Relaxed structures: Nb8Pd

Films of Nb8Pd with (001) faces were cut to different thicknesses. Each has the bulk's composition, and bare surfaces. Indices refer to the conventional cell of the ordered crystal (Fmmm). On the cubic axes of the simpler crystal in which Nb and Pd aren't told apart, (001) is of the type {110}. The in-plane lattice was held at the bulk's, and all atoms relaxed.

The (001) surface of Nb8Pd (Fmmm), 6.9 Å film, relaxed in r2SCAN:
9
Lattice="4.6238 0 0 -2.3119 4.9537 0 0 0 17.5697" pbc="T T F"
Nb 0 0 6.544
Nb 2.312 1.677 6.55
Nb 0 3.277 6.55
Pd 2.312 0 8.785
Nb 0 1.599 8.785
Nb 2.312 3.355 8.785
Nb 0 0 11.026
Nb 2.312 1.677 11.02
Nb 0 3.277 11.02

The (001) surface of Nb8Pd (Fmmm), 6.9 Å film, relaxed in PBEsol:
9
Lattice="4.5845 0 0 -2.2922 4.9054 0 0 0 17.5697" pbc="T T F"
Nb 0 0 6.576
Nb 2.292 1.661 6.555
Nb 0 3.245 6.555
Pd 2.292 0 8.785
Nb 0 1.597 8.785
Nb 2.292 3.308 8.785
Nb 0 0 10.993
Nb 2.292 1.661 11.014
Nb 0 3.245 11.014

The (001) surface of Nb8Pd (Fmmm), 13.7 Å film, relaxed in r2SCAN:
18
Lattice="4.6238 0 0 -2.3119 4.9537 0 0 0 24.4406" pbc="T T F"
Nb 0 0 6.534
Nb 2.312 1.654 6.545
Nb 0 3.3 6.545
Nb 0 1.618 8.728
Nb 2.312 3.336 8.728
Pd 2.312 0 8.787
Nb 0 0 11.034
Nb 2.312 1.658 11.075
Nb 0 3.295 11.075
Nb 2.312 0 13.407
Nb 0 1.658 13.366
Nb 2.312 3.295 13.366
Pd 0 0 15.654
Nb 2.312 1.618 15.712
Nb 0 3.336 15.712
Nb 2.312 0 17.907
Nb 0 1.654 17.895
Nb 2.312 3.3 17.895

The (001) surface of Nb8Pd (Fmmm), 13.7 Å film, relaxed in PBEsol:
18
Lattice="4.5845 0 0 -2.2922 4.9054 0 0 0 24.4406" pbc="T T F"
Nb 0 0 6.582
Nb 2.292 1.64 6.581
Nb 0 3.265 6.581
Pd 2.292 0 8.811
Nb 0 1.607 8.76
Nb 2.292 3.298 8.76
Nb 0 0 11.042
Nb 2.292 1.642 11.082
Nb 0 3.264 11.082
Nb 2.292 0 13.398
Nb 0 1.642 13.359
Nb 2.292 3.264 13.359
Pd 0 0 15.629
Nb 2.292 1.607 15.68
Nb 0 3.298 15.68
Nb 2.292 0 17.858
Nb 0 1.64 17.86
Nb 2.292 3.265 17.86

The (001) surface of Nb8Pd (Fmmm), 20.6 Å film, relaxed in r2SCAN:
27
Lattice="4.6238 0 0 -2.3119 4.9537 0 0 0 31.3115" pbc="T T F"
Nb 0 0 6.509
Nb 2.312 1.664 6.513
Nb 0 3.29 6.513
Nb 0 1.619 8.709
Nb 2.312 3.335 8.709
Pd 2.312 0 8.753
Nb 0 0 11.008
Nb 2.312 1.655 11.046
Nb 0 3.299 11.046
Nb 2.312 0 13.387
Nb 0 1.646 13.356
Nb 2.312 3.307 13.356
Pd 0 0 15.656
Nb 2.312 1.637 15.656
Nb 0 3.316 15.656
Nb 2.312 0 17.924
Nb 0 1.646 17.956
Nb 2.312 3.307 17.956
Nb 0 0 20.304
Nb 2.312 1.655 20.265
Nb 0 3.299 20.265
Pd 2.312 0 22.558
Nb 0 1.619 22.603
Nb 2.312 3.335 22.603
Nb 0 0 24.802
Nb 2.312 1.664 24.799
Nb 0 3.29 24.799

The (001) surface of Nb8Pd (Fmmm), 20.6 Å film, relaxed in PBEsol:
27
Lattice="4.5845 0 0 -2.2922 4.9054 0 0 0 31.3115" pbc="T T F"
Nb 0 0 6.584
Nb 2.292 1.648 6.576
Nb 0 3.258 6.576
Pd 2.292 0 8.808
Nb 0 1.608 8.766
Nb 2.292 3.298 8.766
Nb 0 0 11.045
Nb 2.292 1.639 11.08
Nb 0 3.267 11.08
Nb 2.292 0 13.407
Nb 0 1.632 13.374
Nb 2.292 3.274 13.374
Pd 0 0 15.656
Nb 2.292 1.626 15.656
Nb 0 3.28 15.656
Nb 2.292 0 17.905
Nb 0 1.632 17.938
Nb 2.292 3.274 17.938
Nb 2.292 1.639 20.231
Nb 0 3.267 20.231
Nb 0 0 20.266
Pd 2.292 0 22.504
Nb 0 1.608 22.545
Nb 2.292 3.298 22.545
Nb 0 0 24.728
Nb 2.292 1.648 24.736
Nb 0 3.258 24.736
